CdAsP (C2)

CdAsP was modelled from CdSbP (C2) by replacing Sb by As.

Method
r2SCAN: meta-GGA DFT (VASP), gave the structure
HSE06: hybrid DFT (VASP), at the r2SCAN geometry
PBEsol: plane-wave DFT (GPAW), relaxed for itself
RPA@r2SCAN: random-phase approximation (VASP), at the r2SCAN geometry

Computing times, on virtual CPUs of a shared AMD EPYC server
Method | k-points | One run
r2SCAN (VASP) | 9×9×6 | not given
r2SCAN (GPAW) | 9×9×6 | 10 min on 8 CPUs
PBEsol (GPAW) | 9×9×6 | 3.3 min on 6 CPUs
LAK (VASP) | 9×9×6 | not given
HSE06 (VASP) | 8×8×6 | not given
r2SCANh (VASP) | 4×4×3 | not given
RPA@r2SCAN (VASP) | n/a | not given
One run is the wall time to compute the 6-atom cell from scratch, at fixed geometry with those k-points, plus any analysis of its bands, orbitals and charges, which differs between methods. HSE06 (VASP) takes its exact exchange from every second k-point along each axis. Semilocal runs correct the energies, forces and stresses of r2SCANh (VASP) for a coarse k-mesh, and a single run's time leaves them out. The RPA's time for a cell covers about twenty starts of its program, on the primitive cell and several k-meshes, which count as one run.

The formation energy's elemental references include orthorhombic P. The RPA's numerical error is about 5 meV per atom in a crystal with a clear gap and 15 in one without, or at times three times that, so it doesn't resolve smaller differences.

Structure
The crystal is monoclinic (C2). Its primitive cell in extended XYZ format, in Å:
6
Lattice="2.2975 -5.5855 -0.0159 2.2975 5.5855 -0.0159 -2.1913 0 5.5959" pbc="T T T"
P 2.858 -1.625 0.928
P -0.454 -1.625 4.636
Cd 2.298 -5.462 -0.016
Cd 1.202 -2.415 2.782
As 0.687 1.941 4.504
As 1.716 1.941 1.06

Cd has 2 As at 2.72 to 2.76 and 2 P at 2.61 to 2.64 Å.

Properties
Band gap (eV): r2SCAN gives 0.84, HSE06 gives 1.20, PBEsol gives 0.56
Formation energy (eV/atom): r2SCAN gives −0.151, PBEsol gives −0.067, RPA@r2SCAN gives −0.111
Volume per atom (Å³): r2SCAN gives 23.87, PBEsol gives 22.98
Harmonic-mean electron mass (m_e): r2SCAN gives 0.277, PBEsol gives 0.262

In r2SCAN the gap is indirect; the valence edge is mainly As p and P p.

Stability
At 0 K, the machine-learned potential PET-OMat-S finds no imaginary vibration in a supercell of 48 atoms.